Crystal record: TaTi3C4 (Pm-3m)

TaTi3C4 was built from TaC (Fm-3m) by replacing 75% of the Ta by Ti in an ordered pattern.

Structure relaxed by PBEsol in the program VASP. Relaxed separately: the machine-learned potential PET-OMAD-S and PBE (GPAW).

Computing times, on virtual CPUs of a shared server
Method | k-points | One run
PBEsol (VASP) | 8×8×8 | not given
PBE (GPAW) | 8×8×8 | 2.4 min on 2 CPUs
PET-OMAD-S | n/a | under 1 s on 1 CPU
One run is the wall time to compute the 8-atom cell from scratch, at fixed geometry with those k-points, plus any analysis of its bands, orbitals and charges, which differs between methods.

The formation energy's elemental references include diamond-cubic C. The thermal expansion is from quasi-harmonic theory to first order, for the perfect crystal. Against 85 measured crystals, PBEsol's mean coefficient was typically 8% off in insulators and 12% in metals, mostly too low, and one time in ten a quarter off or more. The phonons were computed in supercells, with k-meshes of their own and a smearing of 0.3 eV. The learned potential's expansion is only a rough guide: typically 10% off PBEsol's, and at times a third or more. A metal's electrons add a small part, which the learned potential leaves out. The heat capacity is that of harmonic phonons and any free electrons at the static lattice, with the work of expansion. Against 97 measured crystals, PBEsol's heat capacity was typically 1.5% off, and one time in ten 5% or more.

The crystal is cubic (Pm-3m). Its primitive cell in POSCAR format:
TaTi3C4
1.0
-4.3384 0 0
0 0 4.3384
0 4.3384 0
C Ti Ta
4 3 1
Direct
0.5 0.5 0.5
0.5 0 0
0 0.5 0
0 0 0.5
0 0 0
0 0.5 0.5
0.5 0.5 0
0.5 0 0.5

Property | PBEsol | PET-OMAD-S | PBE
Formation energy (eV/atom) | −0.912 | n/a | −0.881
Volume per atom (Å³) | 10.21 | 10.16 | 10.48
Mean linear thermal expansion coefficient at 300 K (10⁻⁶/K) | 5.47 | 6.99 | n/a
Heat capacity at constant pressure at 300 K (J/(K·mol of atoms)) | 17.7 | 17.7 | n/a

It has no band gap in PBEsol, and the states at the Fermi level are mainly Ti d and C p.

At 0 K, PBEsol finds no imaginary vibration at the zone centre.